AgNi2BiO4 (C2/m)

The starting structure is that of LiCu2BiO4 (P4/nmm), with Cu replaced by Ni, and Li replaced by Ag.

VASP relaxed the atoms and the lattice in PBE+U, with PBE PAW potentials (O, Ni_pv, Ag, Bi), a 520 eV cutoff, Gaussian smearing of 0.05 eV, U = 6.2 eV on Ni d and 3×3×5 k-points along the computed cell's own vectors. r2SCAN was run once at that geometry, with no U, from the same starting spins. The spins are collinear and spin–orbit coupling is left out, so no moment has an orbital part. An atom's moment is the part within a sphere round it, so the atoms' moments needn't add up to the cell's. In a test, such moments on V to Ni lay typically 0.2 to 0.4 μB from measured ordered moments. In a test, a search of spin orders like the one below ended with antiparallel spins for three in four known antiferromagnets, and with parallel ones for seven in eight ferromagnets.

Computing times, on virtual CPUs of a shared Intel Xeon server
Method | k-points | Work | Runs | Total CPU time
PBE+U (VASP) | 3×3×5 | 1 cell of 16 atoms, relaxed | 18 | 17 h
r2SCAN (VASP) | 3×3×5 | 1 cell of 16 atoms, fixed geometry | 1 | 47 min
A total includes any relaxation, mostly from another method's geometry, and further runs for band edges, spin states, other properties or references, whose cells and meshes can differ.

The PBE+U formation energy is against the pure elements, each relaxed by the same method but with no U on Ni. It includes the fitted corrections of Wang et al. (2021) that the Materials Project uses: −0.687 eV for each O and −2.541 eV for each Ni. In a test on known compounds, such values lay typically 0.05 eV per atom from measured enthalpies, and over 0.18 in one case of ten. It doesn't show whether the crystal is stable against other compounds.

Property | Method and value
Net spin moment of the 16-atom cell | PBE+U gives 4.00 μB, r2SCAN gives 1.99 μB
Formation energy | PBE+U gives −0.975 eV/atom
Volume | PBE+U gives 15.44 Å³ per atom

In PBE+U the state given has antiparallel spins that don't cancel, and a gap at the computed k-points. Its spins started with sizes of 3 μB on Ni. The crystal was first relaxed from a start with parallel spins, and two other patterns of signs were then tried at that geometry. The lower lay 22 meV per atom of Ni below the first state, so it was relaxed in its turn and is the one given. The first had parallel spins, with a net moment of 8.00 μB for this cell. An order that wasn't tried may lie lower. The relaxation kept the symmetry of the atoms and their starting spins. Any distortions of under 0.02 Å were then averaged out. The crystal started in the space group P4/nmm and ended in C2/m. That change may belong to this one state at 0 K, and need not be seen in a sample. r2SCAN reached another spin state than PBE+U did.

The crystal is monoclinic (C2/m). Its 16-atom cell in JSON:
{"lattice_angstrom": [[7.1328, -0.0144, -0.3856], [-0.0144, 7.1328, -0.3856], [-0.2563, -0.2563, 4.8838]], "species": ["O", "O", "O", "O", "O", "O", "O", "O", "Ni", "Ni", "Ni", "Ni", "Ag", "Ag", "Bi", "Bi"], "fractional": [[0.2293, 0.9917, 0.8291], [0.0083, 0.7707, 0.1709], [0.7565, 0.9892, 0.8106], [0.2707, 0.5083, 0.1709], [0.0108, 0.2435, 0.1894], [0.4892, 0.2565, 0.8106], [0.7435, 0.5108, 0.1894], [0.4917, 0.7293, 0.8291], [0.25, 0.25, 0.0], [0.25, 0.75, 0.0], [0.75, 0.75, 0.0], [0.75, 0.25, 0.0], [0.9465, 0.0535, 0.5], [0.5535, 0.4465, 0.5], [0.0289, 0.5289, 0.4101], [0.4711, 0.9711, 0.5899]]}

Spin moments in μB, in the same order of atoms:
PBE+U: 0.08 0.08 0.00 0.08 0.00 0.00 0.00 0.08 1.76 1.78 1.76 −1.73 0.01 0.01 0.00 0.00
r2SCAN: 0.08 0.08 −0.02 0.08 −0.02 −0.02 −0.02 0.08 1.55 0.20 1.55 −1.55 0.00 0.00 0.00 0.00